Relaxed structures: SrFeBi2O6

A uniaxial stress strained SrFeBi2O6 along [0001]. Positive strain is tensile. Indices refer to the conventional cell of the ordered crystal (R3). The atoms and the rest of the lattice relaxed, so that the only stress is the imposed one.

SrFeBi2O6 (R3), spin-polarized, unstable to distortion according to a learned potential, relaxed in PBEsol (VASP):
{"group": "R3", "cell": {"a": 5.761, "c": 15.123}, "sites": [["Bi", "3a", 0, 0, 0.2714], ["Bi", "3a", 0, 0, 0.7809], ["Fe", "3a", 0, 0, 0.4818], ["O", "9b", 0.0074, 0.3854, 0.2086], ["O", "9b", 0.0319, 0.7497, 0.386], ["Sr", "3a", 0, 0, 0.0007]]}

SrFeBi2O6 (R3), +1% uniaxial strain along [0001], spin-polarized, relaxed in r2SCAN (VASP):
{"group": "R3", "cell": {"a": 5.761, "c": 15.362}, "sites": [["Bi", "3a", 0, 0, 0.2179], ["Bi", "3a", 0, 0, 0.7277], ["Fe", "3a", 0, 0, 0.5177], ["O", "9b", 0.0506, 0.3363, 0.1252], ["O", "9b", 0.0839, 0.7042, 0.2811], ["Sr", "3a", 0, 0, 0.9993]]}

SrFeBi2O6 (R3), +1% uniaxial strain along [0001], spin-polarized, relaxed in PBEsol (VASP):
{"group": "R3", "cell": {"a": 5.745, "c": 15.273}, "sites": [["Bi", "3a", 0, 0, 0.2183], ["Bi", "3a", 0, 0, 0.7282], ["Fe", "3a", 0, 0, 0.5187], ["O", "9b", 0.0504, 0.3403, 0.1251], ["O", "9b", 0.0827, 0.6999, 0.2804], ["Sr", "3a", 0, 0, 0.9998]]}

SrFeBi2O6 (R3), +2% uniaxial strain along [0001], spin-polarized, relaxed in r2SCAN (VASP):
{"group": "R3", "cell": {"a": 5.745, "c": 15.514}, "sites": [["Bi", "3a", 0, 0, 0.2725], ["Bi", "3a", 0, 0, 0.7827], ["Fe", "3a", 0, 0, 0.4816], ["O", "9b", 0.0036, 0.382, 0.2078], ["O", "9b", 0.038, 0.7499, 0.3861], ["Sr", "3a", 0, 0, 0]]}

SrFeBi2O6 (R3), +2% uniaxial strain along [0001], spin-polarized, relaxed in PBEsol (VASP):
{"group": "R3", "cell": {"a": 5.728, "c": 15.424}, "sites": [["Bi", "3a", 0, 0, 0.2176], ["Bi", "3a", 0, 0, 0.7279], ["Fe", "3a", 0, 0, 0.5192], ["O", "9b", 0.0485, 0.3402, 0.1254], ["O", "9b", 0.0822, 0.7009, 0.28], ["Sr", "3a", 0, 0, 0.0004]]}

SrFeBi2O6 (R3), +3% uniaxial strain along [0001], spin-polarized, relaxed in r2SCAN (VASP):
{"group": "R3", "cell": {"a": 5.729, "c": 15.666}, "sites": [["Bi", "3a", 0, 0, 0.2726], ["Bi", "3a", 0, 0, 0.7832], ["Fe", "3a", 0, 0, 0.4809], ["O", "9b", 0.0044, 0.3802, 0.2075], ["O", "9b", 0.0385, 0.7493, 0.3866], ["Sr", "3a", 0, 0, 0.9994]]}

SrFeBi2O6 (R3), +3% uniaxial strain along [0001], spin-polarized, relaxed in PBEsol (VASP):
{"group": "R3", "cell": {"a": 5.712, "c": 15.575}, "sites": [["Bi", "3a", 0, 0, 0.2724], ["Bi", "3a", 0, 0, 0.783], ["Fe", "3a", 0, 0, 0.4803], ["O", "9b", 0.0074, 0.3805, 0.2076], ["O", "9b", 0.0354, 0.7485, 0.3869], ["Sr", "3a", 0, 0, 0.9991]]}

SrFeBi2O6 (R3), +3% uniaxial strain along [0001], other dimensions held, spin-polarized, relaxed in r2SCAN (VASP):
{"group": "R3", "cell": {"a": 5.776, "c": 15.666}, "sites": [["Bi", "3a", 0, 0, 0.2742], ["Bi", "3a", 0, 0, 0.7831], ["Fe", "3a", 0, 0, 0.4819], ["O", "9b", 0.0041, 0.382, 0.2072], ["O", "9b", 0.0382, 0.7499, 0.3861], ["Sr", "3a", 0, 0, 0.9996]]}

SrFeBi2O6 (R3), +3% uniaxial strain along [0001], other dimensions held, spin-polarized, relaxed in PBEsol (VASP):
{"group": "R3", "cell": {"a": 5.762, "c": 15.575}, "sites": [["Bi", "3a", 0, 0, 0.2738], ["Bi", "3a", 0, 0, 0.7828], ["Fe", "3a", 0, 0, 0.4812], ["O", "9b", 0.0081, 0.3821, 0.2072], ["O", "9b", 0.0347, 0.749, 0.3865], ["Sr", "3a", 0, 0, 0.9994]]}
